Relaxed structures: Ti3WC2

One point defect at a time was put into Ti3WC2: C vacancy (next to 4 Ti and 2 W); Ti vacancy (site 2 of 2); Ti-on-W antisite. The perfect cell has 24 atoms. Its lattice was held, and the atoms relaxed.

Ti3WC2 (Ima2), relaxed in r2SCAN:
{"group": "Ima2", "cell": {"a": 6.06, "b": 8.375, "c": 6.042}, "sites": [["C", "4a", 0, 0, 0.7503], ["C", "4b", 0.25, 0.7496, 0.9998], ["Ti", "4b", 0.25, 0.5039, 0.0084], ["Ti", "8c", 0.0052, 0.7464, 0.7485], ["W", "4b", 0.25, 0.5013, 0.4946]]}

Ti3WC2 (Ima2), relaxed in PBE:
{"group": "Ima2", "cell": {"a": 6.068, "b": 8.422, "c": 6.052}, "sites": [["C", "4a", 0, 0, 0.7505], ["C", "4b", 0.25, 0.7497, 0.9999], ["Ti", "4b", 0.25, 0.5044, 0.0079], ["Ti", "8c", 0.0047, 0.7469, 0.7486], ["W", "4b", 0.25, 0.502, 0.4945]]}

A neutral C vacancy (next to 4 Ti and 2 W) in Ti3WC2 (Ima2), 24-atom cell, relaxed in r2SCAN:
23
Lattice="0 0 6.0423 -6.0595 0 0 0 -8.3751 0" pbc="T T T"
W -1.479 -8.353 0.028
C -4.565 -6.296 0.007
C -1.494 -2.08 0.007
W -4.58 -0.022 0.028
Ti -3.098 -6.301 1.52
Ti -0.044 -6.299 1.512
Ti -6.016 -2.076 1.512
Ti -2.961 -2.074 1.52
C -3.03 0 1.481
Ti -4.5 -8.366 3.026
C -4.575 -6.309 3.017
W -4.558 -4.239 3.047
W -1.502 -4.136 3.047
C -1.484 -2.066 3.017
Ti -1.56 -0.01 3.026
Ti -6.045 -6.344 4.532
Ti -3.09 -6.324 4.545
C -3.03 -4.188 4.517
C 0 -4.188 4.521
Ti -2.969 -2.052 4.545
Ti -0.015 -2.031 4.532
Ti -4.556 -4.243 5.985
Ti -1.504 -4.132 5.985

A neutral C vacancy (next to 4 Ti and 2 W) in Ti3WC2 (Ima2), 24-atom cell, relaxed in PBE:
23
Lattice="0 0 6.0516 -6.068 0 0 0 -8.4223 0" pbc="T T T"
W -1.476 -8.408 0.029
C -4.572 -6.332 0.007
C -1.496 -2.09 0.007
W -4.592 -0.014 0.029
Ti -3.1 -6.339 1.521
Ti -0.043 -6.324 1.514
Ti -6.025 -2.098 1.514
Ti -2.968 -2.084 1.521
C -3.034 0 1.483
Ti -4.508 -8.408 3.029
C -4.584 -6.343 3.021
C -1.484 -2.079 3.021
Ti -1.56 -0.015 3.029
W -4.563 -4.265 3.052
W -1.505 -4.157 3.052
Ti -6.056 -6.37 4.542
Ti -3.093 -6.354 4.55
C -3.034 -4.211 4.523
C 0 -4.211 4.529
Ti -2.975 -2.069 4.55
Ti -0.012 -2.053 4.542
Ti -4.56 -4.269 5.997
Ti -1.508 -4.153 5.997

A neutral Ti vacancy (site 2 of 2) in Ti3WC2 (Ima2), 24-atom cell, relaxed in r2SCAN:
23
Lattice="0 0 6.0423 -6.0595 0 0 0 -8.3751 0" pbc="T T T"
C -4.545 -6.288 0.008
W -1.515 -0.013 0.022
W -4.545 -0.034 0.056
C -3.023 -8.362 1.504
C -0.007 -8.362 1.504
Ti -5.989 -6.228 1.48
Ti -3.1 -6.228 1.48
Ti -2.991 -2.12 1.504
Ti -0.039 -2.12 1.504
Ti -4.545 -8.342 2.976
C -4.545 -6.271 3.013
W -1.515 -4.144 3.013
C -1.515 -2.09 3.015
Ti -1.515 -0.02 2.963
W -4.545 -4.217 3.163
C -3.018 -4.191 4.55
C -0.011 -4.191 4.55
Ti -3.015 -2.119 4.544
Ti -0.015 -2.119 4.544
Ti -5.993 -6.275 4.572
Ti -3.096 -6.275 4.572
Ti -1.515 -4.161 5.952
C -1.515 -2.107 6.025

A neutral Ti vacancy (site 2 of 2) in Ti3WC2 (Ima2), 24-atom cell, relaxed in PBE:
23
Lattice="0 0 6.0516 -6.068 0 0 0 -8.4223 0" pbc="T T T"
C -4.551 -6.319 0.007
W -1.517 -0.017 0.021
W -4.551 -0.024 0.053
C -3.028 -8.41 1.503
C -0.006 -8.41 1.503
Ti -6 -6.268 1.483
Ti -3.102 -6.268 1.483
Ti -2.995 -2.129 1.506
Ti -0.039 -2.129 1.506
Ti -4.551 -8.386 2.979
C -4.551 -6.31 3.019
W -1.517 -4.165 3.025
C -1.517 -2.103 3.02
Ti -1.517 -0.024 2.97
W -4.551 -4.249 3.164
Ti -3.019 -2.132 4.549
Ti -0.015 -2.132 4.549
Ti -6.007 -6.309 4.577
Ti -3.095 -6.309 4.577
C -3.027 -4.214 4.559
C -0.007 -4.214 4.559
Ti -1.517 -4.181 5.969
C -1.517 -2.117 6.034

A neutral Ti-on-W antisite in Ti3WC2 (Ima2), 24-atom cell, relaxed in r2SCAN:
24
Lattice="0 0 6.0423 -6.0595 0 0 0 -8.3751 0" pbc="T T T"
Ti -1.515 -0.026 0.044
W -4.545 0.001 0.074
C -6.048 -8.373 1.516
C -3.041 -8.373 1.516
Ti -6.022 -6.256 1.52
Ti -3.067 -6.256 1.52
Ti -2.992 -2.124 1.518
Ti -0.038 -2.124 1.518
Ti -1.515 -0.034 2.921
Ti -4.545 -8.337 3.013
C -4.545 -6.279 3.021
W -4.545 -4.19 3.046
W -1.515 -4.158 3.048
C -1.515 -2.081 3.032
Ti -6.02 -6.283 4.521
Ti -3.07 -6.283 4.521
C -6.058 -4.182 4.525
C -3.032 -4.182 4.525
Ti -2.996 -2.074 4.55
Ti -0.034 -2.074 4.55
C -4.545 -6.294 6.039
Ti -4.545 -4.225 5.99
Ti -1.515 -4.186 5.984
C -1.515 -2.109 6.037

A neutral Ti-on-W antisite in Ti3WC2 (Ima2), 24-atom cell, relaxed in PBE:
24
Lattice="0 0 6.0516 -6.068 0 0 0 -8.4223 0" pbc="T T T"
Ti -1.517 -0.033 0.045
W -4.551 -8.415 0.072
Ti -6.035 -6.298 1.521
Ti -3.067 -6.298 1.521
Ti -2.999 -2.131 1.519
Ti -0.035 -2.131 1.519
C -6.057 -0.001 1.518
C -3.045 -0.001 1.518
Ti -1.517 -0.04 2.929
Ti -4.551 -8.38 3.019
C -4.551 -6.311 3.023
C -1.517 -2.096 3.034
W -4.551 -4.219 3.051
W -1.517 -4.177 3.053
Ti -6.028 -6.313 4.528
Ti -3.074 -6.313 4.528
C -6.066 -4.204 4.531
C -3.036 -4.204 4.531
Ti -3.001 -2.088 4.558
Ti -0.033 -2.088 4.558
C -4.551 -6.329 6.049
Ti -4.551 -4.251 6.003
Ti -1.517 -4.205 5.995
C -1.517 -2.121 6.048
